Relaxed structures: MgScCu2

In MgScCu2, one Mg atom in 8 was replaced by Cd or Sn. All runs used one cell of 32 atoms, in which the atoms and the lattice relaxed.

MgScCu2 (Fm-3m), relaxed in PBEsol (VASP):
{"group": "Fm-3m", "cell": {"a": 6.314}, "sites": [["Cu", "8c", 0.25, 0.25, 0.25], ["Mg", "4b", 0, 0, 0.5], ["Sc", "4a", 0, 0, 0]]}

MgScCu2 (Fm-3m), relaxed in SOGGA (VASP):
{"group": "Fm-3m", "cell": {"a": 6.302}, "sites": [["Cu", "8c", 0.25, 0.25, 0.25], ["Mg", "4b", 0, 0, 0.5], ["Sc", "4a", 0, 0, 0]]}

MgScCu2 (Fm-3m), relaxed in PBEsol+SOC (our DFT code):
{"group": "Fm-3m", "cell": {"a": 6.307}, "sites": [["Cu", "8c", 0.25, 0.25, 0.25], ["Mg", "4b", 0, 0, 0.5], ["Sc", "4a", 0, 0, 0]]}

MgScCu2 (Fm-3m), relaxed in r2SCAN+D3(BJ) (our DFT code):
{"group": "Fm-3m", "cell": {"a": 6.293}, "sites": [["Cu", "8c", 0.25, 0.25, 0.25], ["Mg", "4b", 0, 0, 0.5], ["Sc", "4a", 0, 0, 0]]}

MgScCu2 (Fm-3m), relaxed in HSE12s (our DFT code):
{"group": "Fm-3m", "cell": {"a": 6.438}, "sites": [["Cu", "8c", 0.25, 0.25, 0.25], ["Mg", "4b", 0, 0, 0.5], ["Sc", "4a", 0, 0, 0]]}

MgScCu2 (Fm-3m), relaxed in HSE06 (our DFT code):
{"group": "Fm-3m", "cell": {"a": 6.413}, "sites": [["Cu", "8c", 0.25, 0.25, 0.25], ["Mg", "4b", 0, 0, 0.5], ["Sc", "4a", 0, 0, 0]]}

Cd substituting for Mg in MgScCu2 (Fm-3m), 1 in 8, relaxed in r2SCAN (our DFT code):
{"group": "Fm-3m", "cell": {"a": 12.695}, "sites": [["Cd", "4b", 0, 0, 0.5], ["Cu", "32f", 0.1251, 0.1251, 0.1251], ["Cu", "32f", 0.1263, 0.1263, 0.3737], ["Mg", "4a", 0, 0, 0], ["Mg", "24d", 0, 0.25, 0.25], ["Sc", "8c", 0.25, 0.25, 0.25], ["Sc", "24e", 0, 0, 0.251]]}

Cd substituting for Mg in MgScCu2 (Fm-3m), 1 in 8, relaxed in PBEsol (VASP):
{"group": "Fm-3m", "cell": {"a": 12.622}, "sites": [["Cd", "4b", 0, 0, 0.5], ["Cu", "32f", 0.1251, 0.1251, 0.1251], ["Cu", "32f", 0.1262, 0.1262, 0.3738], ["Mg", "4a", 0, 0, 0], ["Mg", "24d", 0, 0.25, 0.25], ["Sc", "8c", 0.25, 0.25, 0.25], ["Sc", "24e", 0, 0, 0.2511]]}

Cd substituting for Mg in MgScCu2 (Fm-3m), 1 in 8, relaxed in SOGGA (VASP):
{"group": "Fm-3m", "cell": {"a": 12.601}, "sites": [["Cd", "4b", 0, 0, 0.5], ["Cu", "32f", 0.1251, 0.1251, 0.1251], ["Cu", "32f", 0.1259, 0.1259, 0.3741], ["Mg", "4a", 0, 0, 0], ["Mg", "24d", 0, 0.25, 0.25], ["Sc", "8c", 0.25, 0.25, 0.25], ["Sc", "24e", 0, 0, 0.2511]]}

Cd substituting for Mg in MgScCu2 (Fm-3m), 1 in 8, relaxed in PBEsol+SOC (our DFT code):
{"group": "Fm-3m", "cell": {"a": 12.61}, "sites": [["Cd", "4b", 0, 0, 0.5], ["Cu", "32f", 0.1251, 0.1251, 0.1251], ["Cu", "32f", 0.1261, 0.1261, 0.3739], ["Mg", "4a", 0, 0, 0], ["Mg", "24d", 0, 0.25, 0.25], ["Sc", "8c", 0.25, 0.25, 0.25], ["Sc", "24e", 0, 0, 0.2511]]}

Cd substituting for Mg in MgScCu2 (Fm-3m), 1 in 8, relaxed in r2SCAN+D3(BJ) (our DFT code):
{"group": "Fm-3m", "cell": {"a": 12.587}, "sites": [["Cd", "4b", 0, 0, 0.5], ["Cu", "32f", 0.1251, 0.1251, 0.1251], ["Cu", "32f", 0.1263, 0.1263, 0.3737], ["Mg", "4a", 0, 0, 0], ["Mg", "24d", 0, 0.25, 0.25], ["Sc", "8c", 0.25, 0.25, 0.25], ["Sc", "24e", 0, 0, 0.2509]]}

Cd substituting for Mg in MgScCu2 (Fm-3m), 1 in 8, relaxed in HSE12s (our DFT code):
{"group": "Fm-3m", "cell": {"a": 12.875}, "sites": [["Cd", "4b", 0, 0, 0.5], ["Cu", "32f", 0.1252, 0.1252, 0.1252], ["Cu", "32f", 0.1262, 0.1262, 0.3738], ["Mg", "4a", 0, 0, 0], ["Mg", "24d", 0, 0.25, 0.25], ["Sc", "8c", 0.25, 0.25, 0.25], ["Sc", "24e", 0, 0, 0.2515]]}

Cd substituting for Mg in MgScCu2 (Fm-3m), 1 in 8, relaxed in HSE06 (our DFT code):
{"group": "Fm-3m", "cell": {"a": 12.825}, "sites": [["Cd", "4b", 0, 0, 0.5], ["Cu", "32f", 0.1252, 0.1252, 0.1252], ["Cu", "32f", 0.1263, 0.1263, 0.3737], ["Mg", "4a", 0, 0, 0], ["Mg", "24d", 0, 0.25, 0.25], ["Sc", "8c", 0.25, 0.25, 0.25], ["Sc", "24e", 0, 0, 0.2513]]}

Sn substituting for Mg in MgScCu2 (Fm-3m), 1 in 8, relaxed in r2SCAN (our DFT code):
{"group": "Fm-3m", "cell": {"a": 12.697}, "sites": [["Cu", "32f", 0.1254, 0.1254, 0.1254], ["Cu", "32f", 0.1266, 0.1266, 0.3734], ["Mg", "4a", 0, 0, 0], ["Mg", "24d", 0, 0.25, 0.25], ["Sc", "8c", 0.25, 0.25, 0.25], ["Sc", "24e", 0, 0, 0.2503], ["Sn", "4b", 0, 0, 0.5]]}

Sn substituting for Mg in MgScCu2 (Fm-3m), 1 in 8, relaxed in PBEsol (VASP):
{"group": "Fm-3m", "cell": {"a": 12.626}, "sites": [["Cu", "32f", 0.1254, 0.1254, 0.1254], ["Cu", "32f", 0.1265, 0.1265, 0.3735], ["Mg", "4a", 0, 0, 0], ["Mg", "24d", 0, 0.25, 0.25], ["Sc", "8c", 0.25, 0.25, 0.25], ["Sc", "24e", 0, 0, 0.2506], ["Sn", "4b", 0, 0, 0.5]]}

Sn substituting for Mg in MgScCu2 (Fm-3m), 1 in 8, relaxed in SOGGA (VASP):
{"group": "Fm-3m", "cell": {"a": 12.603}, "sites": [["Cu", "32f", 0.1254, 0.1254, 0.1254], ["Cu", "32f", 0.1262, 0.1262, 0.3738], ["Mg", "4a", 0, 0, 0], ["Mg", "24d", 0, 0.25, 0.25], ["Sc", "8c", 0.25, 0.25, 0.25], ["Sc", "24e", 0, 0, 0.2505], ["Sn", "4b", 0, 0, 0.5]]}

Sn substituting for Mg in MgScCu2 (Fm-3m), 1 in 8, relaxed in PBEsol+SOC (our DFT code):
{"group": "Fm-3m", "cell": {"a": 12.615}, "sites": [["Cu", "32f", 0.1254, 0.1254, 0.1254], ["Cu", "32f", 0.1265, 0.1265, 0.3735], ["Mg", "4a", 0, 0, 0], ["Mg", "24d", 0, 0.25, 0.25], ["Sc", "8c", 0.25, 0.25, 0.25], ["Sc", "24e", 0, 0, 0.2505], ["Sn", "4b", 0, 0, 0.5]]}

Sn substituting for Mg in MgScCu2 (Fm-3m), 1 in 8, relaxed in r2SCAN+D3(BJ) (our DFT code):
{"group": "Fm-3m", "cell": {"a": 12.591}, "sites": [["Cu", "32f", 0.1255, 0.1255, 0.1255], ["Cu", "32f", 0.1266, 0.1266, 0.3734], ["Mg", "4a", 0, 0, 0], ["Mg", "24d", 0, 0.25, 0.25], ["Sc", "8c", 0.25, 0.25, 0.25], ["Sc", "24e", 0, 0, 0.2502], ["Sn", "4b", 0, 0, 0.5]]}

Sn substituting for Mg in MgScCu2 (Fm-3m), 1 in 8, relaxed in HSE12s (our DFT code):
{"group": "Fm-3m", "cell": {"a": 12.864}, "sites": [["Cu", "32f", 0.1252, 0.1252, 0.1252], ["Cu", "32f", 0.1265, 0.1265, 0.3735], ["Mg", "4a", 0, 0, 0], ["Mg", "24d", 0, 0.25, 0.25], ["Sc", "8c", 0.25, 0.25, 0.25], ["Sc", "24e", 0, 0, 0.2513], ["Sn", "4b", 0, 0, 0.5]]}

Sn substituting for Mg in MgScCu2 (Fm-3m), 1 in 8, relaxed in HSE06 (our DFT code):
{"group": "Fm-3m", "cell": {"a": 12.818}, "sites": [["Cu", "32f", 0.1254, 0.1254, 0.1254], ["Cu", "32f", 0.1265, 0.1265, 0.3735], ["Mg", "4a", 0, 0, 0], ["Mg", "24d", 0, 0.25, 0.25], ["Sc", "8c", 0.25, 0.25, 0.25], ["Sc", "24e", 0, 0, 0.2509], ["Sn", "4b", 0, 0, 0.5]]}
